Crystal record: ZrPd6Ge3Si3 (P-6m2)

This crystal was built from ZrCo6Ge3Si3 (P-6m2; itself made from ZrCo6Ge6 by substitution) by replacing Co by Pd.

How was it computed?
PBEsol: plane-wave DFT (VASP), gave the structure
PET-OMat-S: machine-learned potential, relaxed for itself
r2SCAN: meta-GGA DFT (our DFT code), relaxed for itself
PBE: plane-wave DFT (our DFT code), relaxed for itself

Computing times, on virtual CPUs of a shared Intel Xeon (Granite Rapids) server
Method | k-points | One run
PBEsol (VASP) | 8×8×4 | not given
PBE (our DFT code) | 8×8×4 | 1.7 min on 4 CPUs
r2SCAN (our DFT code) | 8×8×4 | 1.8 min on 1 CPU
PET-OMat-S | n/a | under 1 s on 1 CPU
One run is the wall time to compute the 13-atom cell from scratch, at fixed geometry with those k-points, plus any analysis of its bands, orbitals and charges, which differs between methods.

A machine-learned potential finds that this structure, once disturbed, distorts and gains at least 94 meV per atom. The density of states is a broadened average over interpolated bands, and can be 20% or more from the value at the Fermi level itself.

Where are the atoms?
The crystal is hexagonal (P-6m2). Its primitive cell in extended XYZ format, in Å:
13
Lattice="2.705 -4.6852 0 2.705 4.6852 0 0 0 7.9352" pbc="T T T"
Si 2.705 -1.562 3.968
Si 0 0 2.733
Si 0 0 5.203
Pd 4.049 -2.338 5.898
Pd 1.361 -2.338 2.037
Pd 2.705 -0.009 2.037
Pd 4.049 -2.338 2.037
Pd 1.361 -2.338 5.898
Pd 2.705 -0.009 5.898
Ge 2.705 1.562 0
Ge 2.705 -1.562 0
Ge 2.705 1.562 3.968
Zr 0 0 0

What does the calculation predict?
Property | PBEsol | PET-OMat-S | r2SCAN | PBE
Formation energy (eV/atom) | −0.456 | −0.383 | −0.357 | −0.379
Volume per atom (Å³) | 15.47 | 16.23 | 15.78 | 16.13
Density of states within 0.4 eV of E_F (states/eV per atom) | 0.49 | n/a | 0.46 | 0.51

It has no band gap in PBEsol, and the states at the Fermi level are mainly Pd d and Zr d.

What is known of its stability?
At 0 K, PET-OMat-S finds it unstable, with imaginary vibration at the zone centre (down to 103i cm⁻¹).